Relaxed structures: GeSi2

One point defect at a time was put into GeSi2: Si vacancy (next to 4 Ge); Ge-on-Si antisite (next to 4 Si); Si interstitial. The perfect cell has 30 atoms. Its lattice was held, and the atoms relaxed.

GeSi2 (I-4m2), relaxed in PBE (GPAW):
{"group": "I-4m2", "cell": {"a": 3.939, "c": 16.662}, "sites": [["Ge", "4f", 0, 0.5, 0.5845], ["Si", "2b", 0, 0, 0.5], ["Si", "2c", 0, 0.5, 0.25], ["Si", "4e", 0, 0, 0.1694]]}

A neutral Si vacancy (next to 4 Ge) in GeSi2 (I-4m2), 30-atom cell, relaxed in PBE (GPAW):
{"group": "I-4", "cell": {"a": 8.809, "c": 16.662}, "sites": [["Ge", "4f", 0, 0.5, 0.5835], ["Ge", "8g", 0.0845, 0.8324, 0.0813], ["Ge", "8g", 0.0943, 0.7951, 0.4158], ["Si", "2c", 0, 0.5, 0.25], ["Si", "4e", 0, 0, 0.3311], ["Si", "8g", 0.0967, 0.2972, 0.8318], ["Si", "8g", 0.0974, 0.2976, 0.169], ["Si", "8g", 0.1029, 0.7979, 0.7486], ["Si", "8g", 0.1169, 0.3047, 0.4985]]}

A neutral Ge-on-Si antisite (next to 4 Si) in GeSi2 (I-4m2), 30-atom cell, relaxed in PBE (GPAW):
{"group": "I-4", "cell": {"a": 8.809, "c": 16.662}, "sites": [["Ge", "2b", 0, 0, 0.5], ["Ge", "4e", 0, 0, 0.1655], ["Ge", "8g", 0.1006, 0.3006, 0.3342], ["Ge", "8g", 0.1008, 0.3007, 0.6659], ["Si", "2c", 0, 0.5, 0.25], ["Si", "4f", 0, 0.5, 0.5807], ["Si", "8g", 0.0985, 0.2999, 0], ["Si", "8g", 0.0992, 0.8003, 0.7497], ["Si", "8g", 0.1009, 0.8005, 0.0805], ["Si", "8g", 0.1017, 0.796, 0.4179]]}

A neutral Si interstitial in GeSi2 (I-4m2), 30-atom cell, relaxed in PBE (GPAW):
31
Lattice="-7.8786 3.9393 0 -3.9393 -7.8786 0 5.9089 1.9696 8.3309" pbc="T T T"
Si -5.887 -5.883 0.019
Si -9.848 -1.97 0.041
Si -5.931 -1.996 0.019
Si -1.997 -1.966 0.012
Si -5.882 1.966 0.012
Ge -3.938 -5.915 1.428
Ge -7.88 -1.964 1.428
Ge -3.984 -1.971 1.441
Ge -3.895 1.971 1.441
Ge -7.879 1.97 1.459
Si -7.881 -3.93 2.836
Si -3.936 -3.949 2.836
Si -3.939 0 2.834
Si -7.894 -0.01 2.85
Si 0.016 0.01 2.85
Si -1.966 -0.091 4.133
Si -5.913 0.091 4.133
Si -5.909 -3.939 4.153
Si -1.979 -3.949 4.169
Si 1.979 0.009 4.169
Si -5.894 -1.887 5.443
Si -1.985 1.887 5.443
Si -1.939 -2.004 5.499
Si 1.939 -1.936 5.499
Si 1.97 1.97 5.469
Si -1.97 3.939 6.833
Ge 0 -1.97 6.931
Ge -3.89 -1.932 6.921
Ge -3.988 1.932 6.921
Ge 0.031 1.92 6.918
Ge 3.908 2.019 6.918
